Relaxed structures: SrPbPI

A second layer was laid on a sheet of SrPbPI, in different stackings. The atoms and the in-plane lattice relaxed, and the threefold axis kept the layers from sliding.

A sheet of SrPbPI, relaxed in rev-vdW-DF2 (VASP):
4
Lattice="4.2758 0 0 -2.1379 3.703 0 0 0 18.287" pbc="T T F"
Pb 0 0 6.472
P 0 2.469 7.876
Sr 2.138 1.234 9.722
I 0 0 11.773

A sheet of SrPbPI, two layers, parallel, Pb over I, relaxed in rev-vdW-DF2 (VASP):
8
Lattice="4.2878 0 0 -2.1439 3.7133 0 0 0 27.2889" pbc="T T F"
Pb 2.144 1.238 6.381
P 0 0 7.779
Sr 0 2.476 9.592
I 2.144 1.238 11.666
Pb 2.144 1.238 15.633
P 0 0 17.032
Sr 0 2.476 18.869
I 2.144 1.238 20.913

A sheet of SrPbPI, two layers, parallel, Pb over Sr, relaxed in rev-vdW-DF2 (VASP):
8
Lattice="4.2933 0 0 -2.1466 3.7181 0 0 0 26.5889" pbc="T T F"
Pb 2.147 1.239 6.4
P 0 0 7.797
Sr 0 2.479 9.603
I 2.147 1.239 11.681
Pb 0 2.479 14.922
P 2.147 1.239 16.316
Sr 0 0 18.152
I 0 2.479 20.196

A sheet of SrPbPI, two layers, turned 180°, Pb over P, relaxed in rev-vdW-DF2 (VASP):
8
Lattice="4.2927 0 0 -2.1463 3.7175 0 0 0 26.5889" pbc="T T F"
Pb 2.146 1.239 6.409
P 0 0 7.806
Sr 0 2.478 9.611
I 2.146 1.239 11.691
Pb 0 0 14.913
P 2.146 1.239 16.306
Sr 0 2.478 18.143
I 0 0 20.187

A sheet of SrPbPI, two layers, turned 180°, Pb over Sr, relaxed in rev-vdW-DF2 (VASP):
8
Lattice="4.3004 0 0 -2.1502 3.7243 0 0 0 26.5889" pbc="T T F"
Pb 2.15 1.241 6.454
P 0 0 7.849
Sr 0 2.483 9.645
I 2.15 1.241 11.726
Pb 0 2.483 14.882
P 0 0 16.267
Sr 2.15 1.241 18.101
I 0 2.483 20.141
